Relaxed structures: ScIn2GaN4

In ScIn2GaN4, every In atom was replaced by Al or Y. Each began in the structure of ScIn2GaN4, and the atoms and the lattice relaxed within its symmetry.

ScIn2GaN4 (Cmmm), unstable to distortion according to a learned potential, relaxed in HSE06 (VASP):
{"group": "Cmmm", "cell": {"a": 6.39, "b": 8.947, "c": 3.22}, "sites": [["Ga", "2c", 0, 0.5, 0.5], ["In", "4e", 0.25, 0.25, 0], ["N", "4g", 0.2497, 0.5, 0], ["N", "4j", 0, 0.2618, 0.5], ["Sc", "2d", 0, 0, 0.5]]}

ScIn2GaN4 (Cmmm), unstable to distortion according to a learned potential, relaxed in PBEsol (VASP):
{"group": "Cmmm", "cell": {"a": 6.388, "b": 8.953, "c": 3.221}, "sites": [["Ga", "2c", 0, 0.5, 0.5], ["In", "4e", 0.25, 0.25, 0], ["N", "4g", 0.2493, 0, 0], ["N", "4j", 0, 0.2622, 0.5], ["Sc", "2d", 0, 0, 0.5]]}

ScAl2GaN4 (Cmmm), relaxed in HSE06 (VASP):
{"group": "Cmmm", "cell": {"a": 5.946, "b": 8.406, "c": 2.997}, "sites": [["Al", "4e", 0.25, 0.25, 0], ["Ga", "2c", 0, 0.5, 0.5], ["N", "4g", 0.2421, 0.5, 0], ["N", "4j", 0, 0.2553, 0.5], ["Sc", "2d", 0, 0, 0.5]]}

ScAl2GaN4 (Cmmm), relaxed in PBEsol (VASP):
{"group": "Cmmm", "cell": {"a": 5.948, "b": 8.407, "c": 3.001}, "sites": [["Al", "4e", 0.25, 0.25, 0], ["Ga", "2c", 0, 0.5, 0.5], ["N", "4g", 0.2427, 0.5, 0], ["N", "4j", 0, 0.2553, 0.5], ["Sc", "2d", 0, 0, 0.5]]}

ScY2GaN4 (Cmmm), unstable to distortion according to a learned potential, relaxed in HSE06 (VASP):
{"group": "Cmmm", "cell": {"a": 6.52, "b": 9.577, "c": 3.272}, "sites": [["Ga", "2c", 0, 0.5, 0.5], ["N", "4g", 0.2285, 0.5, 0], ["N", "4j", 0, 0.2272, 0.5], ["Sc", "2d", 0, 0, 0.5], ["Y", "4e", 0.25, 0.25, 0]]}

ScY2GaN4 (Cmmm), held on the lattice of ScIn2GaN4, relaxed in HSE06 (VASP):
{"group": "Cmmm", "cell": {"a": 6.389, "b": 8.95, "c": 3.219}, "sites": [["Ga", "2c", 0, 0.5, 0.5], ["N", "4g", 0.2411, 0.5, 0], ["N", "4j", 0, 0.2432, 0.5], ["Sc", "2d", 0, 0, 0.5], ["Y", "4e", 0.25, 0.25, 0]]}

ScY2GaN4 (Cmmm), held on the lattice of ScIn2GaN4, relaxed in PBEsol (VASP):
{"group": "Cmmm", "cell": {"a": 6.388, "b": 8.953, "c": 3.221}, "sites": [["Ga", "2c", 0, 0.5, 0.5], ["N", "4g", 0.2422, 0.5, 0], ["N", "4j", 0, 0.2423, 0.5], ["Sc", "2d", 0, 0, 0.5], ["Y", "4e", 0.25, 0.25, 0]]}

ScY2GaN4 (Cmmm), held on the lattice of ScIn2GaN4, relaxed in r2SCAN (VASP):
{"group": "Cmmm", "cell": {"a": 6.41, "b": 8.982, "c": 3.232}, "sites": [["Ga", "2c", 0, 0.5, 0.5], ["N", "4g", 0.2411, 0.5, 0], ["N", "4j", 0, 0.2431, 0.5], ["Sc", "2d", 0, 0, 0.5], ["Y", "4e", 0.25, 0.25, 0]]}
